Relaxed structures: In3Al3P5Sb

One point defect at a time was put into In3Al3P5Sb: Al vacancy (next to 4 P); P vacancy (site 1 of 5); Li interstitial. The perfect cell has 36 atoms. Its lattice was held, and the atoms relaxed.

In3Al3P5Sb (Cm), relaxed in r2SCAN+D3(BJ):
{"group": "Cm", "cell": {"a": 15.123, "b": 4.071, "c": 9.738, "beta": 105.52}, "sites": [["Al", "2a", 0.1104, 0.5, 0.6982], ["Al", "2a", 0.2191, 0, 0.442], ["Al", "2a", 0.2893, 0, 0.0664], ["In", "2a", 0.0549, 0.5, 0.1214], ["In", "2a", 0.3881, 0.5, 0.7779], ["In", "2a", 0.4394, 0.5, 0.394], ["P", "2a", 0.0212, 0, 0.6571], ["P", "2a", 0.0719, 0, 0.2798], ["P", "2a", 0.2321, 0.5, 0.5816], ["P", "2a", 0.3371, 0, 0.3189], ["P", "2a", 0.4008, 0, 0.9382], ["Sb", "2a", 0.1857, 0.5, 0.9743]]}

A neutral Al vacancy (next to 4 P) in In3Al3P5Sb (Cm), 36-atom cell, relaxed in r2SCAN:
35
Lattice="-7.599 -6.1313 -0.0039 7.599 -6.1313 0.0039 -2.6282 0 9.4253" pbc="T T T"
Al 4.356 -8.175 0.703
Al -3.318 -6.128 0.664
Al 4.281 -4.091 0.668
In 0.503 -2.044 1.117
In 0.538 -10.164 1.241
In 0.538 -6.186 1.241
P -7.224 -6.146 2.62
P 0.375 -4.073 2.624
P 0.463 -8.175 2.808
P -3.3 -10.229 3.023
P 4.15 -8.175 3.007
P -3.3 -6.121 3.023
In -1.9 -8.175 3.681
In 5.619 -6.23 3.654
In -1.98 -3.989 3.65
Al -5.436 -6.145 4.186
Al 2.163 -4.074 4.19
P -5.606 -8.175 5.493
P 1.941 -6.046 5.474
P -5.658 -4.172 5.47
P -1.416 -8.175 6.204
P -9.046 -6.143 6.155
P -1.447 -4.075 6.158
Al -0.171 -10.256 6.53
Al -0.171 -6.095 6.53
Al -0.187 -2.044 6.546
In -3.801 -4.093 7.249
In -3.755 -8.175 7.336
In 3.798 -6.126 7.253
P -3.95 -2.044 8.782
P -3.934 -10.223 8.878
P -3.934 -6.127 8.878
Sb -7.338 -8.175 9.159
Sb 0.251 -6.154 9.18
Sb -7.348 -4.065 9.176

A neutral Al vacancy (next to 4 P) in In3Al3P5Sb (Cm), 36-atom cell, relaxed in PBEsol:
35
Lattice="-7.5631 -6.1153 -0.003 7.5631 -6.1153 0.003 -2.6168 0 9.3864" pbc="T T T"
Al 4.337 -8.154 0.727
Al -3.3 -6.108 0.668
Al 4.263 -4.084 0.671
In 0.505 -2.038 1.104
In 0.538 -10.124 1.252
In 0.538 -6.184 1.252
P -7.201 -6.132 2.607
P 0.362 -4.06 2.61
P 0.539 -8.154 2.861
P -3.275 -10.197 3.022
P 4.06 -8.154 3.034
P -3.275 -6.111 3.022
In 5.578 -6.226 3.635
In -1.985 -3.966 3.632
In -1.857 -8.154 3.659
Al -5.414 -6.122 4.175
Al 2.149 -4.07 4.178
P 1.939 -6.093 5.398
P -5.625 -4.099 5.395
P -5.577 -8.154 5.474
P -9.012 -6.125 6.131
P -1.449 -4.068 6.134
P -1.418 -8.154 6.182
Al -0.166 -10.224 6.483
Al -0.166 -6.084 6.483
Al -0.195 -2.038 6.508
In 3.764 -6.108 7.216
In -3.8 -4.084 7.213
In -3.743 -8.154 7.311
P -3.937 -2.038 8.742
P -3.906 -10.196 8.84
P -3.906 -6.111 8.84
Sb -7.3 -8.154 9.114
Sb 0.248 -6.142 9.136
Sb -7.315 -4.05 9.133

A neutral Al vacancy (next to 4 P) in In3Al3P5Sb (Cm), 36-atom cell, relaxed in r2SCAN+D3(BJ):
35
Lattice="-7.5616 -6.1065 -0.0058 7.5616 -6.1065 0.0058 -2.6129 0 9.3805" pbc="T T T"
Al 4.33 -8.142 0.712
Al -3.302 -6.101 0.662
Al 4.26 -4.077 0.668
In 0.501 -2.035 1.109
In 0.536 -10.118 1.242
In 0.536 -6.166 1.242
P -7.192 -6.122 2.607
P 0.37 -4.055 2.613
P 0.492 -8.142 2.82
P -3.282 -10.185 3.011
P 4.104 -8.142 3.01
P -3.282 -6.099 3.011
In 5.586 -6.209 3.64
In -1.976 -3.968 3.634
In -1.878 -8.142 3.661
Al -5.409 -6.117 4.166
Al 2.152 -4.061 4.172
P 1.937 -6.048 5.428
P -5.625 -4.13 5.422
P -5.576 -8.142 5.465
P -8.998 -6.116 6.127
P -1.436 -4.061 6.133
P -1.409 -8.142 6.177
Al -0.165 -10.209 6.492
Al -0.165 -6.075 6.492
Al -0.185 -2.035 6.512
In 3.777 -6.102 7.215
In -3.784 -4.075 7.209
In -3.737 -8.142 7.301
P -3.934 -2.035 8.741
P -3.91 -10.182 8.835
P -3.91 -6.102 8.835
Sb -7.298 -8.142 9.111
Sb 0.251 -6.129 9.132
Sb -7.311 -4.048 9.127

A neutral P vacancy (site 1 of 5) in In3Al3P5Sb (Cm), 36-atom cell, spin-polarized, relaxed in r2SCAN:
35
Lattice="-7.599 -6.1313 -0.0039 7.599 -6.1313 0.0039 -2.6282 0 9.4253" pbc="T T T"
Al 4.251 -8.187 0.62
Al -3.365 -6.131 0.64
Al 4.251 -4.076 0.62
In 0.486 -10.24 1.113
In 0.561 -6.131 1.146
In 0.486 -2.023 1.113
P -7.239 -6.131 2.638
P 0.374 -8.175 2.655
P 0.374 -4.087 2.655
P -3.312 -10.232 3.021
P -3.299 -6.131 3.019
P -3.312 -2.03 3.021
In -1.948 -8.179 3.737
In -1.948 -4.083 3.737
In 5.676 -6.131 3.771
Al 2.183 -8.362 4.144
Al 2.183 -3.901 4.144
Al -5.426 -6.131 4.163
P -5.596 -8.122 5.54
P -5.596 -4.14 5.54
P -1.375 -8.174 6.207
P -9.063 -6.131 6.24
P -1.375 -4.088 6.207
Al -0.113 -6.131 6.533
Al -0.178 -10.253 6.605
Al -0.178 -2.01 6.605
In 3.522 -6.131 7.003
In -3.715 -8.196 7.387
In -3.715 -4.067 7.387
P -3.98 -10.294 8.795
P -3.98 -1.969 8.795
P -3.949 -6.131 8.874
Sb -7.336 -8.171 9.203
Sb 0.307 -6.131 9.154
Sb -7.336 -4.092 9.203

A neutral P vacancy (site 1 of 5) in In3Al3P5Sb (Cm), 36-atom cell, spin-polarized, relaxed in PBEsol:
35
Lattice="-7.5631 -6.1153 -0.003 7.5631 -6.1153 0.003 -2.6168 0 9.3864" pbc="T T T"
Al 4.235 -8.173 0.629
Al -3.348 -6.115 0.639
Al 4.235 -4.058 0.629
In 0.482 -10.216 1.108
In 0.556 -6.115 1.14
In 0.482 -2.015 1.108
P 0.362 -8.155 2.634
P -7.215 -6.115 2.625
P 0.362 -4.075 2.634
P -3.304 -10.207 3.025
P -3.28 -6.115 3.011
P -3.304 -2.024 3.025
In -1.944 -8.16 3.722
In -1.944 -4.071 3.722
In 5.641 -6.115 3.753
Al -5.399 -6.115 4.143
Al 2.153 -8.298 4.159
Al 2.153 -3.933 4.159
P -5.562 -8.101 5.518
P -5.562 -4.13 5.518
P -1.34 -8.135 6.178
P -9.069 -6.115 6.225
P -1.34 -4.095 6.178
Al -0.025 -6.115 6.489
Al -0.185 -10.232 6.565
Al -0.185 -1.999 6.565
In 3.452 -6.115 6.984
In -3.683 -8.166 7.349
In -3.683 -4.065 7.349
P -3.962 -10.267 8.74
P -3.962 -1.964 8.74
P -3.927 -6.115 8.828
Sb 0.314 -6.115 9.119
Sb -7.304 -8.149 9.159
Sb -7.304 -4.082 9.159

A neutral P vacancy (site 1 of 5) in In3Al3P5Sb (Cm), 36-atom cell, spin-polarized, relaxed in r2SCAN+D3(BJ):
35
Lattice="-7.5616 -6.1065 -0.0058 7.5616 -6.1065 0.0058 -2.6129 0 9.3805" pbc="T T T"
Al 4.229 -8.15 0.622
Al -3.348 -6.106 0.637
Al 4.229 -4.062 0.622
In 0.485 -10.199 1.109
In 0.561 -6.106 1.137
In 0.485 -2.014 1.109
P 0.369 -8.141 2.642
P -7.205 -6.106 2.626
P 0.369 -4.072 2.642
P -3.306 -10.196 3.013
P -3.285 -6.106 3.006
P -3.306 -2.017 3.013
In -1.943 -8.15 3.717
In -1.943 -4.063 3.717
In 5.646 -6.106 3.756
Al 2.16 -8.304 4.148
Al -5.398 -6.106 4.144
Al 2.16 -3.909 4.148
P -5.565 -8.09 5.515
P -5.565 -4.123 5.515
P -1.353 -8.134 6.175
P -9.028 -6.106 6.215
P -1.353 -4.079 6.175
Al -0.064 -6.106 6.473
Al -0.178 -10.211 6.572
Al -0.178 -2.002 6.572
In 3.496 -6.106 6.97
In -3.687 -8.158 7.347
In -3.687 -4.054 7.347
P -3.958 -10.253 8.746
P -3.958 -1.96 8.746
P -3.927 -6.106 8.829
Sb 0.31 -6.106 9.096
Sb -7.296 -8.139 9.157
Sb -7.296 -4.074 9.157

A neutral Li interstitial in In3Al3P5Sb (Cm), 36-atom cell, relaxed in r2SCAN:
37
Lattice="-7.599 -6.1313 -0.0039 7.599 -6.1313 0.0039 -2.6282 0 9.4253" pbc="T T T"
Al 4.236 -8.175 0.643
Al -3.315 -6.173 0.642
Al 4.284 -4.046 0.646
In 0.537 -2.044 1.115
In 0.527 -10.311 1.225
In 0.527 -6.039 1.225
P 0.379 -8.175 2.622
P -7.254 -6.192 2.672
P 0.345 -4.027 2.676
P -3.306 -10.218 3.01
P -3.306 -6.132 3.01
P -3.333 -2.044 3.012
In -1.943 -8.175 3.702
In 5.622 -6.143 3.742
In -1.977 -4.076 3.738
Al 2.155 -8.175 4.184
Al -5.433 -6.121 4.151
Al 2.166 -4.097 4.154
P -5.695 -8.175 5.386
P 1.996 -6.123 5.484
P -5.603 -4.095 5.48
P -1.4 -8.175 6.203
P -9.017 -6.125 6.204
P -1.418 -4.094 6.208
Al -0.151 -10.232 6.57
Al -0.151 -6.118 6.57
Al -0.199 -2.044 6.553
In -3.92 -8.175 7.225
In 3.842 -6.116 7.356
In -3.757 -4.103 7.352
Li -1.522 -8.175 8.734
P -3.971 -2.044 8.849
P -3.91 -10.183 8.862
P -3.91 -6.167 8.862
Sb -7.311 -8.175 9.152
Sb 0.296 -6.092 9.2
Sb -7.303 -4.127 9.196

A neutral Li interstitial in In3Al3P5Sb (Cm), 36-atom cell, relaxed in PBEsol:
37
Lattice="-7.5631 -6.1153 -0.003 7.5631 -6.1153 0.003 -2.6168 0 9.3864" pbc="T T T"
Al 4.212 -8.154 0.645
Al -3.288 -6.164 0.642
Al 4.275 -4.028 0.645
In 0.54 -2.038 1.105
In 0.537 -10.292 1.225
In 0.537 -6.016 1.225
P 0.374 -8.154 2.6
P -7.23 -6.185 2.662
P 0.333 -4.007 2.666
P -3.286 -10.192 3.003
P -3.286 -6.115 3.003
P -3.321 -2.038 3.007
In -1.936 -8.154 3.684
In 5.585 -6.129 3.727
In -1.978 -4.063 3.724
Al -5.407 -6.101 4.135
Al 2.156 -4.091 4.138
Al 2.14 -8.154 4.171
P -5.662 -8.154 5.361
P 1.99 -6.108 5.466
P -5.573 -4.084 5.463
P -1.406 -8.154 6.178
P -8.983 -6.108 6.18
P -1.42 -4.084 6.183
Al -0.159 -10.204 6.54
Al -0.159 -6.103 6.54
Al -0.205 -2.038 6.513
In -3.898 -8.154 7.19
In 3.821 -6.1 7.326
In -3.742 -4.092 7.323
Li -1.54 -8.154 8.729
P -3.877 -10.152 8.815
P -3.877 -6.156 8.815
P -3.953 -2.038 8.806
Sb -7.273 -8.154 9.105
Sb 0.301 -6.07 9.16
Sb -7.262 -4.123 9.157

A neutral Li interstitial in In3Al3P5Sb (Cm), 36-atom cell, relaxed in r2SCAN+D3(BJ):
37
Lattice="-7.5616 -6.1065 -0.0058 7.5616 -6.1065 0.0058 -2.6129 0 9.3805" pbc="T T T"
Al 4.216 -8.142 0.642
Al -3.293 -6.149 0.636
Al 4.268 -4.029 0.642
In 0.537 -2.035 1.107
In 0.528 -10.275 1.221
In 0.528 -6.008 1.221
P 0.379 -8.142 2.607
P -7.219 -6.171 2.662
P 0.343 -4.006 2.667
P -3.287 -10.176 2.994
P -3.287 -6.108 2.994
P -3.317 -2.035 2.999
In -1.931 -8.142 3.687
In 5.593 -6.118 3.73
In -1.968 -4.06 3.724
Al -5.403 -6.096 4.131
Al 2.159 -4.082 4.137
Al 2.144 -8.142 4.168
P -5.669 -8.142 5.353
P 1.988 -6.099 5.46
P -5.573 -4.079 5.454
P -1.394 -8.142 6.176
P -8.973 -6.099 6.177
P -1.411 -4.078 6.183
Al -0.15 -10.189 6.538
Al -0.15 -6.095 6.538
Al -0.199 -2.035 6.518
In -3.904 -8.142 7.183
In 3.822 -6.089 7.324
In -3.74 -4.088 7.318
Li -1.533 -8.142 8.707
P -3.88 -10.138 8.817
P -3.88 -6.146 8.817
P -3.948 -2.035 8.805
Sb -7.269 -8.142 9.101
Sb -7.262 -4.111 9.148
Sb 0.3 -6.067 9.153
